Relaxed structures: Ru2Ni3Al5

In Ru2Ni3Al5, a fraction x of the Al atoms was replaced by Si. Every composition used one cell of 10 atoms with 5 of these sites, and the atoms and the lattice relaxed.

Ru2Ni3Al5 (Cmmm), relaxed in PBEsol (our DFT code):
{"group": "Cmmm", "cell": {"a": 4.064, "b": 20.365, "c": 2.989}, "sites": [["Al", "2c", 0, 0.5, 0.5], ["Al", "4j", 0, 0.0974, 0.5], ["Al", "4j", 0, 0.2996, 0.5], ["Ni", "2a", 0, 0, 0], ["Ni", "4i", 0, 0.4036, 0], ["Ru", "4i", 0, 0.1953, 0]]}

Ru2Ni3Al5 (Cmmm), relaxed in vdW-DF3-opt2 (Quantum ESPRESSO):
{"group": "Cmmm", "cell": {"a": 4.079, "b": 20.452, "c": 3.002}, "sites": [["Al", "2c", 0, 0.5, 0.5], ["Al", "4j", 0, 0.0972, 0.5], ["Al", "4j", 0, 0.2995, 0.5], ["Ni", "2a", 0, 0, 0], ["Ni", "4i", 0, 0.4037, 0], ["Ru", "4i", 0, 0.1952, 0]]}

Ru2Ni3Al5 (Cmmm), relaxed in HSE06 (our DFT code):
{"group": "Cmmm", "cell": {"a": 4.056, "b": 20.359, "c": 2.993}, "sites": [["Al", "2c", 0, 0.5, 0.5], ["Al", "4j", 0, 0.0979, 0.5], ["Al", "4j", 0, 0.2987, 0.5], ["Ni", "2a", 0, 0, 0], ["Ni", "4i", 0, 0.404, 0], ["Ru", "4i", 0, 0.1949, 0]]}

Ru2Ni3Al3Si2 (Amm2), relaxed in PBEsol (our DFT code):
{"group": "Amm2", "cell": {"a": 2.918, "b": 4.039, "c": 20.284}, "sites": [["Al", "2b", 0.5, 0, 0.0946], ["Al", "2b", 0.5, 0, 0.302], ["Al", "2b", 0.5, 0, 0.5017], ["Ni", "2a", 0, 0, 0.4018], ["Ni", "2a", 0, 0, 0.6043], ["Ni", "2a", 0, 0, 0.991], ["Ru", "2a", 0, 0, 0.1981], ["Ru", "2a", 0, 0, 0.8047], ["Si", "2b", 0.5, 0, 0.7], ["Si", "2b", 0.5, 0, 0.9017]]}

Ru2Ni3Al2Si3 (Amm2), relaxed in PBEsol (our DFT code):
{"group": "Amm2", "cell": {"a": 2.919, "b": 4.018, "c": 20.079}, "sites": [["Al", "2b", 0.5, 0, 0.4987], ["Al", "2b", 0.5, 0, 0.6974], ["Ni", "2a", 0, 0, 0.0022], ["Ni", "2a", 0, 0, 0.3979], ["Ni", "2a", 0, 0, 0.5974], ["Ru", "2a", 0, 0, 0.1972], ["Ru", "2a", 0, 0, 0.8072], ["Si", "2b", 0.5, 0, 0.0968], ["Si", "2b", 0.5, 0, 0.299], ["Si", "2b", 0.5, 0, 0.9061]]}

Ru2Ni3Al2Si3 (Amm2), relaxed in vdW-DF3-opt2 (Quantum ESPRESSO):
{"group": "Amm2", "cell": {"a": 2.938, "b": 4.039, "c": 20.195}, "sites": [["Al", "2b", 0.5, 0, 0.4987], ["Al", "2b", 0.5, 0, 0.6974], ["Ni", "2a", 0, 0, 0.0025], ["Ni", "2a", 0, 0, 0.3982], ["Ni", "2a", 0, 0, 0.5973], ["Ru", "2a", 0, 0, 0.197], ["Ru", "2a", 0, 0, 0.8072], ["Si", "2b", 0.5, 0, 0.0968], ["Si", "2b", 0.5, 0, 0.2988], ["Si", "2b", 0.5, 0, 0.9062]]}

Ru2Ni3Al2Si3 (Amm2), relaxed in HSE06 (our DFT code):
{"group": "Amm2", "cell": {"a": 2.907, "b": 4.012, "c": 20.09}, "sites": [["Al", "2b", 0.5, 0, 0.4989], ["Al", "2b", 0.5, 0, 0.6975], ["Ni", "2a", 0, 0, 0.0022], ["Ni", "2a", 0, 0, 0.3975], ["Ni", "2a", 0, 0, 0.598], ["Ru", "2a", 0, 0, 0.1973], ["Ru", "2a", 0, 0, 0.807], ["Si", "2b", 0.5, 0, 0.097], ["Si", "2b", 0.5, 0, 0.2986], ["Si", "2b", 0.5, 0, 0.9059]]}

Ru2Ni3AlSi4 (Cmmm), relaxed in PBEsol (our DFT code):
{"group": "Cmmm", "cell": {"a": 4.028, "b": 20.049, "c": 2.89}, "sites": [["Al", "2c", 0, 0.5, 0.5], ["Ni", "2a", 0, 0, 0], ["Ni", "4i", 0, 0.3981, 0], ["Ru", "4i", 0, 0.1979, 0], ["Si", "4j", 0, 0.0951, 0.5], ["Si", "4j", 0, 0.3029, 0.5]]}

Ru2Ni3Si5 (Cmmm), unstable to distortion according to a learned potential, relaxed in PBEsol (our DFT code):
{"group": "Cmmm", "cell": {"a": 4.027, "b": 19.784, "c": 2.914}, "sites": [["Ni", "2a", 0, 0, 0], ["Ni", "4i", 0, 0.4042, 0], ["Ru", "4i", 0, 0.1974, 0], ["Si", "2c", 0, 0.5, 0.5], ["Si", "4j", 0, 0.0954, 0.5], ["Si", "4j", 0, 0.3042, 0.5]]}

Ru2Ni3Si5 (Cmmm), unstable to distortion according to a learned potential, relaxed in vdW-DF3-opt2 (Quantum ESPRESSO):
{"group": "Cmmm", "cell": {"a": 4.06, "b": 19.891, "c": 2.935}, "sites": [["Ni", "2a", 0, 0, 0], ["Ni", "4i", 0, 0.4041, 0], ["Ru", "4i", 0, 0.1973, 0], ["Si", "2c", 0, 0.5, 0.5], ["Si", "4j", 0, 0.0953, 0.5], ["Si", "4j", 0, 0.3041, 0.5]]}

Ru2Ni3Si5 (Cmmm), unstable to distortion according to a learned potential, relaxed in HSE06 (our DFT code):
{"group": "Cmmm", "cell": {"a": 4.03, "b": 19.756, "c": 2.898}, "sites": [["Ni", "2a", 0, 0, 0], ["Ni", "4i", 0, 0.4046, 0], ["Ru", "4i", 0, 0.1975, 0], ["Si", "2c", 0, 0.5, 0.5], ["Si", "4j", 0, 0.0955, 0.5], ["Si", "4j", 0, 0.3041, 0.5]]}
